Relaxed structures: Ge3Si3C2

A uniaxial stress strained Ge3Si3C2 along [001]. Positive strain is tensile. Indices refer to the conventional cell of the ordered crystal (Pmm2). On the tetragonal axes of the simpler crystal in which Si and Ge aren't told apart, [001] is of the type <001>. The atoms and the rest of the lattice relaxed, so that the only stress is the imposed one.

Ge3Si3C2 (Pmm2), relaxed in r2SCAN (VASP):
{"group": "Pmm2", "cell": {"a": 3.522, "b": 3.562, "c": 10.104}, "sites": [["C", "1b", 0, 0.5, 0.1409], ["C", "1c", 0.5, 0, 0.3521], ["Ge", "1a", 0, 0, 0.2478], ["Ge", "1c", 0.5, 0, 0.8964], ["Ge", "1d", 0.5, 0.5, 0.4607], ["Si", "1a", 0, 0, 0.7494], ["Si", "1b", 0, 0.5, 0.6098], ["Si", "1d", 0.5, 0.5, 0.0428]]}

Ge3Si3C2 (Pmm2), relaxed in PBEsol (VASP):
{"group": "Pmm2", "cell": {"a": 3.511, "b": 3.553, "c": 10.097}, "sites": [["C", "1b", 0, 0.5, 0.1417], ["C", "1c", 0.5, 0, 0.3513], ["Ge", "1a", 0, 0, 0.2475], ["Ge", "1c", 0.5, 0, 0.8975], ["Ge", "1d", 0.5, 0.5, 0.4587], ["Si", "1a", 0, 0, 0.7494], ["Si", "1b", 0, 0.5, 0.6092], ["Si", "1d", 0.5, 0.5, 0.0447]]}

Ge3Si3C2 (Pmm2), -1.2% uniaxial strain along [001], relaxed in r2SCAN (VASP):
{"group": "Pmm2", "cell": {"a": 3.533, "b": 3.575, "c": 9.982}, "sites": [["C", "1b", 0, 0.5, 0.1413], ["C", "1c", 0.5, 0, 0.3515], ["Ge", "1a", 0, 0, 0.2477], ["Ge", "1c", 0.5, 0, 0.8968], ["Ge", "1d", 0.5, 0.5, 0.4602], ["Si", "1a", 0, 0, 0.7495], ["Si", "1b", 0, 0.5, 0.6097], ["Si", "1d", 0.5, 0.5, 0.0433]]}

Ge3Si3C2 (Pmm2), -1.2% uniaxial strain along [001], relaxed in PBEsol (VASP):
{"group": "Pmm2", "cell": {"a": 3.524, "b": 3.566, "c": 9.976}, "sites": [["C", "1b", 0, 0.5, 0.1421], ["C", "1c", 0.5, 0, 0.3507], ["Ge", "1a", 0, 0, 0.2475], ["Ge", "1c", 0.5, 0, 0.8978], ["Ge", "1d", 0.5, 0.5, 0.4581], ["Si", "1a", 0, 0, 0.7495], ["Si", "1b", 0, 0.5, 0.6089], ["Si", "1d", 0.5, 0.5, 0.0453]]}

Ge3Si3C2 (Pmm2), -2.4% uniaxial strain along [001], relaxed in r2SCAN (VASP):
{"group": "Pmm2", "cell": {"a": 3.545, "b": 3.588, "c": 9.861}, "sites": [["C", "1b", 0, 0.5, 0.1418], ["C", "1c", 0.5, 0, 0.351], ["Ge", "1a", 0, 0, 0.2476], ["Ge", "1c", 0.5, 0, 0.8972], ["Ge", "1d", 0.5, 0.5, 0.4597], ["Si", "1a", 0, 0, 0.7495], ["Si", "1b", 0, 0.5, 0.6095], ["Si", "1d", 0.5, 0.5, 0.0438]]}

Ge3Si3C2 (Pmm2), -2.4% uniaxial strain along [001], relaxed in PBEsol (VASP):
{"group": "Pmm2", "cell": {"a": 3.538, "b": 3.58, "c": 9.855}, "sites": [["C", "1b", 0, 0.5, 0.1427], ["C", "1c", 0.5, 0, 0.3501], ["Ge", "1a", 0, 0, 0.2475], ["Ge", "1c", 0.5, 0, 0.8982], ["Ge", "1d", 0.5, 0.5, 0.4575], ["Si", "1a", 0, 0, 0.7495], ["Si", "1b", 0, 0.5, 0.6086], ["Si", "1d", 0.5, 0.5, 0.046]]}

Ge3Si3C2 (Pmm2), -3.6% uniaxial strain along [001], relaxed in r2SCAN (VASP):
{"group": "Pmm2", "cell": {"a": 3.557, "b": 3.602, "c": 9.739}, "sites": [["C", "1b", 0, 0.5, 0.1423], ["C", "1c", 0.5, 0, 0.3505], ["Ge", "1a", 0, 0, 0.2475], ["Ge", "1c", 0.5, 0, 0.8975], ["Ge", "1d", 0.5, 0.5, 0.4591], ["Si", "1a", 0, 0, 0.7495], ["Si", "1b", 0, 0.5, 0.6092], ["Si", "1d", 0.5, 0.5, 0.0445]]}

Ge3Si3C2 (Pmm2), -3.6% uniaxial strain along [001], relaxed in PBEsol (VASP):
{"group": "Pmm2", "cell": {"a": 3.551, "b": 3.594, "c": 9.734}, "sites": [["C", "1b", 0, 0.5, 0.1432], ["C", "1c", 0.5, 0, 0.3495], ["Ge", "1a", 0, 0, 0.2473], ["Ge", "1c", 0.5, 0, 0.8986], ["Ge", "1d", 0.5, 0.5, 0.4568], ["Si", "1a", 0, 0, 0.7495], ["Si", "1b", 0, 0.5, 0.6084], ["Si", "1d", 0.5, 0.5, 0.0467]]}

Ge3Si3C2 (Pmm2), -3.6% uniaxial strain along [001], other dimensions held, relaxed in r2SCAN (VASP):
{"group": "Pmm2", "cell": {"a": 3.522, "b": 3.562, "c": 9.739}, "sites": [["C", "1b", 0, 0.5, 0.1421], ["C", "1c", 0.5, 0, 0.3506], ["Ge", "1a", 0, 0, 0.2475], ["Ge", "1c", 0.5, 0, 0.8975], ["Ge", "1d", 0.5, 0.5, 0.4589], ["Si", "1a", 0, 0, 0.7495], ["Si", "1b", 0, 0.5, 0.6091], ["Si", "1d", 0.5, 0.5, 0.0447]]}

Ge3Si3C2 (Pmm2), -3.6% uniaxial strain along [001], other dimensions held, relaxed in PBEsol (VASP):
{"group": "Pmm2", "cell": {"a": 3.511, "b": 3.553, "c": 9.734}, "sites": [["C", "1b", 0, 0.5, 0.143], ["C", "1c", 0.5, 0, 0.3497], ["Ge", "1a", 0, 0, 0.2473], ["Ge", "1c", 0.5, 0, 0.8986], ["Ge", "1d", 0.5, 0.5, 0.4567], ["Si", "1a", 0, 0, 0.7495], ["Si", "1b", 0, 0.5, 0.6084], ["Si", "1d", 0.5, 0.5, 0.0468]]}
